Computed properties of Ta4Ga2N (Pbam)

The starting structure is a calculated one from the Alexandria database (agm003450548).

How was it computed?
The geometry is from r2SCAN (our DFT code, 500 eV cutoff) under symmetry constraints. Single-point runs followed with the hybrid HSE06 (our DFT code). Values from PBEsol (our DFT code) follow a separate relaxation.

Computing times, on virtual CPUs of a shared AMD EPYC server
Method | k-points | One run
r2SCAN (our DFT code) | 5×4×11 | 2.2 min on 1 CPU
r2SCAN (VASP) | 5×4×11 | not given
PBEsol (our DFT code) | 5×4×11 | 72 s on 1 CPU
r2SCAN+SOC (our DFT code) | 5×4×11 | 92 s on 4 CPUs
HSE06 (our DFT code) | 5×4×10 | 81 s on 8 CPUs
HSE12s (our DFT code) | 5×4×10 | 1.8 min on 8 CPUs
One run is the wall time to compute the 14-atom cell from scratch, at fixed geometry with those k-points, plus any analysis of its bands, orbitals and charges, which differs between methods.

HSE06 tends to make a metal's bands too wide and its moments too large, so a GGA is often nearer to measurement. The density of states is a broadened average over interpolated bands, and can be 20% or more from the value at the Fermi level itself.

Where are the atoms?
The crystal is orthorhombic (Pbam). Its primitive cell in fractional coordinates:
a, b, c = 7.206, 9.863, 3.039 Å; α, β, γ = 90°, 90°, 90°
N 0 0 0.5
N 0.5 0.5 0.5
Ga 0.0621 0.3733 0
Ga 0.9379 0.6267 0
Ga 0.5621 0.1267 0
Ga 0.4379 0.8733 0
Ta 0.1817 0.0798 0
Ta 0.8183 0.9202 0
Ta 0.6817 0.4202 0
Ta 0.3183 0.5798 0
Ta 0.1388 0.8024 0.5
Ta 0.8612 0.1976 0.5
Ta 0.6388 0.6976 0.5
Ta 0.3612 0.3024 0.5

What does the calculation predict?
Property | Method and value
Formation energy (eV/atom) | r2SCAN gives −0.538, PBEsol gives −0.541
Volume per atom (Å³) | r2SCAN gives 15.43, PBEsol gives 15.22
Bulk modulus (GPa) | PBEsol gives 212
Density of states within 0.4 eV of E_F (states/eV per atom) | r2SCAN gives 0.36, HSE06 gives 0.29, PBEsol gives 0.40
Shear modulus (GPa) | PBEsol gives 111
Debye temperature from elasticity (K) | PBEsol gives 381

It has no band gap in r2SCAN, and the states at the Fermi level are mainly Ta d. It has none in HSE06 or HSE12s either.

What is known of its stability?
At 0 K, PBEsol finds no imaginary vibration at the zone centre.